Relaxed structures: Sn3S4Se2

In Sn3S4Se2, one Se atom in 8 was replaced by As or Br. All runs used one cell of 36 atoms, in which the atoms and the lattice relaxed.

Sn3S4Se2 (P-3m1), relaxed in PBE+D3(BJ):
{"group": "P-3m1", "cell": {"a": 3.724, "c": 17.766}, "sites": [["S", "2d", "1/3", "2/3", 0.4197], ["S", "2d", "1/3", "2/3", 0.7446], ["Se", "2d", "1/3", "2/3", 0.0917], ["Sn", "1a", 0, 0, 0], ["Sn", "2c", 0, 0, 0.3377]]}

As substituting for Se in Sn3S4Se2 (P-3m1), 1 in 8, spin-polarized, relaxed in PBE+D3(BJ):
{"group": "P3m1", "cell": {"a": 7.416, "c": 17.894}, "sites": [["As", "1a", 0, 0, 0.0958], ["S", "1a", 0, 0, 0.4199], ["S", "1a", 0, 0, 0.7437], ["S", "1c", "2/3", "1/3", 0.256], ["S", "1c", "2/3", "1/3", 0.5797], ["S", "3d", 0.0001, 0.5001, 0.4197], ["S", "3d", 0.1665, 0.3329, 0.2558], ["S", "3d", 0.1669, 0.3339, 0.58], ["S", "3d", 0.5004, 0.0007, 0.7437], ["Se", "1c", "2/3", "1/3", 0.9112], ["Se", "3d", 0.1704, 0.3408, 0.9062], ["Se", "3d", 0.5001, 0.0003, 0.0928], ["Sn", "1b", "1/3", "2/3", 0.0017], ["Sn", "1b", "1/3", "2/3", 0.3378], ["Sn", "1b", "1/3", "2/3", 0.6621], ["Sn", "3d", 0.3262, 0.1631, 0.9994], ["Sn", "3d", 0.3333, 0.1667, 0.338], ["Sn", "3d", 0.3334, 0.1667, 0.6616]]}

Br substituting for Se in Sn3S4Se2 (P-3m1), 1 in 8, relaxed in PBE+D3(BJ):
{"group": "P3m1", "cell": {"a": 7.462, "c": 17.753}, "sites": [["Br", "1a", 0, 0, 0.0976], ["S", "1a", 0, 0, 0.4218], ["S", "1a", 0, 0, 0.744], ["S", "1c", "2/3", "1/3", 0.2573], ["S", "1c", "2/3", "1/3", 0.5795], ["S", "3d", 0.0015, 0.5007, 0.7439], ["S", "3d", 0.1664, 0.3328, 0.5792], ["S", "3d", 0.1673, 0.3346, 0.2575], ["S", "3d", 0.5001, 0.0003, 0.4221], ["Se", "1c", "2/3", "1/3", 0.9002], ["Se", "3d", 0.1655, 0.331, 0.9083], ["Se", "3d", 0.5011, 0.0022, 0.0915], ["Sn", "1b", "1/3", "2/3", 0.0008], ["Sn", "1b", "1/3", "2/3", 0.3405], ["Sn", "1b", "1/3", "2/3", 0.6606], ["Sn", "3d", 0.3331, 0.1665, 0.6615], ["Sn", "3d", 0.3335, 0.1668, 0.3399], ["Sn", "3d", 0.3464, 0.1732, 0.9953]]}
